Relaxed structures: BiFeO3

In BiFeO3, every Fe atom was replaced by Sc, Ti or Ru. Each began in the structure of BiFeO3, and the atoms and the lattice relaxed within its symmetry.

BiScO3 (R3c), held on the lattice of BiFeO3, relaxed in r2SCAN (VASP):
{"group": "R3c", "cell": {"a": 5.598, "c": 13.973}, "sites": [["Bi", "6a", 0, 0, 0.4969], ["O", "18b", 0.0897, 0.3578, 0.2863], ["Sc", "6a", 0, 0, 0.2212]]}

BiScO3 (R3c), held on the lattice of BiFeO3, relaxed in PBEsol (VASP):
{"group": "R3c", "cell": {"a": 5.46, "c": 13.378}, "sites": [["Bi", "6a", 0, 0, 0.4894], ["O", "18b", 0.0897, 0.3587, 0.2881], ["Sc", "6a", 0, 0, 0.2232]]}
